Computed properties of Zr8PdPt7Sn2Ge2Si4 (Cm)

Zr8PdPt7Sn2Ge2Si4 was derived from Zr2Pt2GeSi (R3m; itself made from TiPtGe by substitution) by replacing 50% of the Ge by Sn in an ordered pattern, then replacing 12.5% of the Pt by Pd in an ordered pattern.

How was it computed?
The geometry is from HSE06 (420 eV cutoff) under symmetry constraints. Values from r2SCAN follow a separate relaxation.

Computing times, on virtual CPUs of a shared Intel Xeon server
Method | k-points | One run
HSE06 | 3×3×3 | 2.7 min on 6 CPUs
r2SCAN | 3×3×3 | 4.2 min on 2 CPUs
r2SCAN0 | 2×2×2 | 5.9 min on 2 CPUs
One run is the wall time to compute the 24-atom cell from scratch, at fixed geometry with those k-points, plus any analysis of its bands, orbitals and charges, which differs between methods. Semilocal runs correct the energies, forces and stresses of r2SCAN0 for a coarse k-mesh, and a single run's time leaves them out.

Spin-orbit coupling is left out of the properties listed below, though the crystal holds Pt.

Where are the atoms?
The crystal is monoclinic, Cm (No. 8), with a = 15.113 Å, b = 8.726 Å, c = 8.726 Å, β = 125.2°. Its sites are Si 2a (0.2509, 0, 0.751), 2a (0.7502, 0, 0.750), 4b (0.0002, 0.251, 0.249); Sn 2a (0.7506, 0, 0.249), 2a (0.2499, 0, 0.249); Ge 4b (0.0001, 0.250, 0.751); Zr 2a (0.9969, 0, 0.999), 2a (0.4980, 0, 0.998), 4b (0.2498, 0.250, 0.504), 4b (0.2509, 0.251, 0.996), 2a (0.0021, 0, 0.501), 2a (0.5025, 0, 0.502); Pd 2a (0.8780, 0, 0.123); Pt 2a (0.3776, 0, 0.122), 4b (0.1261, 0.249, 0.624), 4b (0.1193, 0.250, 0.123), 2a (0.8755, 0, 0.632), 2a (0.3749, 0, 0.631).

What does the calculation predict?
Property | HSE06 | r2SCAN
Band gap (eV) | 1.40 | 1.17
Formation energy (eV/atom) | −1.168 | −1.091
Volume per atom (Å³) | 19.58 | 19.77
Harmonic-mean electron mass (m_e) | 0.835 | 0.988

In HSE06 the gap is direct in this ordered cell. r2SCAN0 typically makes a semiconductor's gap 0.7 eV too wide. The hybrid r2SCAN0 in a DFT program disagrees on the band gap, giving 2.19 eV.

What is known of its stability?
At 0 K, the machine-learned potential PET-MAD-S 1.6 finds no imaginary vibration at the zone centre.